Crystal record: SrAu2 (Fd-3m)

This crystal was modelled from SrPd2 (Fd-3m) by replacing Pd by Au.

Method
Structure relaxed by r2SCAN in our DFT code. Relaxed separately: PBEsol (our DFT code).

Computing times, on virtual CPUs of a shared AMD EPYC server
Method | k-points | One run
r2SCAN (our DFT code) | 8×8×8 | 34 s on 1 CPU
PBEsol (our DFT code) | 8×8×8 | 19 s on 1 CPU
MS-PBEl (VASP) | 8×8×8 | not given
revTPSS (VASP) | 8×8×8 | not given
HSE06 (our DFT code) | 7×7×7 | 48 s on 6 CPUs
One run is the wall time to compute the 6-atom cell from scratch, at fixed geometry with those k-points, plus any analysis of its bands, orbitals and charges, which differs between methods.

A machine-learned potential finds that this structure, once disturbed, distorts and gains at least 16 meV per atom. The plasma energy is the unscreened one, from the bands' slopes on the Fermi surface, which was sampled on a fine grid of its own, and not on the k-mesh. It is not the plasmon's energy, which is shifted by transitions between bands. Among metals that have been measured, Drude fits to optical data mostly come within 10% of such values for simple and noble metals. They are up to about 40% lower for transition metals and their compounds, and lower still for strongly correlated ones. Spin-orbit coupling can matter with Au: in tests on metals with 5d elements, it lowered the plasma energy by 5% typically and 17% at most. The product ρλ of resistivity and mean free path follows from the Fermi surface alone, which was sampled on a fine grid of its own, and not on the k-mesh. It assumes one mean free path λ for all electrons, and gives neither ρ nor λ by itself. The smaller it is, the less resistivity a thin film's or wire's surfaces add. As a guide to real films it is rough: among metals that have been measured, fits to resistivity against thickness match it for some, and are larger for most, at times tenfold. Spin-orbit coupling can matter with Au: in tests on W and Pt, it raised ρλ by 10 to 25%.

Properties
Method | Formation energy (eV/atom) | Volume per atom (Å³) | Drude plasma energy (mean over directions), in eV | Resistivity times mean free path, ρλ (mean over directions), in 10⁻¹⁶ Ω m²
r2SCAN | −0.618 | 23.01 | 4.22 | 16.8
PBEsol | −0.580 | 22.14 | 4.59 | 13.2

It has no band gap in r2SCAN. It has none in HSE06 either.

Stability
At 0 K, local-orbital LDA in the program SIESTA finds no imaginary vibration at the zone centre.

Structure
Cubic, Fd-3m (No. 227, origin choice 1), with a = 8.204 Å
Sr 8a (0, 0, 0)
Au 16d (0.125, 0.125, 0.625)